Relaxed structures: WS2

Shear strain was applied to WS2 between [1-100] and [0001]. The strain is the decrease of the right angle between them, in hundredths of a radian. Only the atoms relaxed in the strained cells.

WS2 (P63/mmc), +1.2% shear strain between [1-100] and [0001], relaxed in HSE06+D3 (VASP):
{"group": "C2/m", "cell": {"a": 5.444, "b": 3.143, "c": 12.604, "beta": 90.69}, "sites": [["S", "4i", 0.1639, 0.5, 0.1265], ["S", "4i", 0.1706, 0.5, 0.3735], ["W", "4i", 0.1661, 0.5, 0.75]]}

WS2 (P63/mmc), +1.2% shear strain between [1-100] and [0001], relaxed in rVV10 (our DFT code):
{"group": "C2/m", "cell": {"a": 5.566, "b": 3.214, "c": 12.482, "beta": 90.69}, "sites": [["S", "4i", 0.1638, 0.5, 0.123], ["S", "4i", 0.1704, 0.5, 0.377], ["W", "4i", 0.1662, 0.5, 0.75]]}

WS2 (P63/mmc), +1.2% shear strain between [1-100] and [0001], relaxed in r2SCAN+D3(BJ) (our DFT code):
{"group": "C2/m", "cell": {"a": 5.486, "b": 3.167, "c": 12.412, "beta": 90.69}, "sites": [["S", "4i", 0.1639, 0.5, 0.1243], ["S", "4i", 0.1704, 0.5, 0.3758], ["W", "4i", 0.1662, 0.5, 0.75]]}

WS2 (P63/mmc), +2.4% shear strain between [1-100] and [0001], relaxed in HSE06+D3 (VASP):
{"group": "C2/m", "cell": {"a": 5.445, "b": 3.143, "c": 12.604, "beta": 91.38}, "sites": [["S", "4i", 0.1617, 0.5, 0.1264], ["S", "4i", 0.1751, 0.5, 0.3735], ["W", "4i", 0.1649, 0.5, 0.75]]}

WS2 (P63/mmc), +2.4% shear strain between [1-100] and [0001], relaxed in rVV10 (our DFT code):
{"group": "C2/m", "cell": {"a": 5.566, "b": 3.214, "c": 12.482, "beta": 91.38}, "sites": [["S", "4i", 0.1619, 0.5, 0.123], ["S", "4i", 0.175, 0.5, 0.3769], ["W", "4i", 0.1649, 0.5, 0.7501]]}

WS2 (P63/mmc), +2.4% shear strain between [1-100] and [0001], relaxed in r2SCAN+D3(BJ) (our DFT code):
{"group": "C2/m", "cell": {"a": 5.486, "b": 3.167, "c": 12.413, "beta": 91.38}, "sites": [["S", "4i", 0.1618, 0.5, 0.1242], ["S", "4i", 0.1749, 0.5, 0.3757], ["W", "4i", 0.165, 0.5, 0.7501]]}

WS2 (P63/mmc), +3.6% shear strain between [1-100] and [0001], relaxed in HSE06+D3 (VASP):
{"group": "C2/m", "cell": {"a": 5.445, "b": 3.143, "c": 12.605, "beta": 92.06}, "sites": [["S", "4i", 0.1607, 0.5, 0.1262], ["S", "4i", 0.1808, 0.5, 0.3734], ["W", "4i", 0.1626, 0.5, 0.7502]]}

WS2 (P63/mmc), +3.6% shear strain between [1-100] and [0001], relaxed in rVV10 (our DFT code):
{"group": "C2/m", "cell": {"a": 5.567, "b": 3.214, "c": 12.484, "beta": 92.06}, "sites": [["S", "4i", 0.1609, 0.5, 0.1229], ["S", "4i", 0.1807, 0.5, 0.3769], ["W", "4i", 0.1626, 0.5, 0.7501]]}

WS2 (P63/mmc), +3.6% shear strain between [1-100] and [0001], relaxed in r2SCAN+D3(BJ) (our DFT code):
{"group": "C2/m", "cell": {"a": 5.487, "b": 3.167, "c": 12.414, "beta": 92.06}, "sites": [["S", "4i", 0.1609, 0.5, 0.1241], ["S", "4i", 0.1806, 0.5, 0.3756], ["W", "4i", 0.1626, 0.5, 0.7502]]}
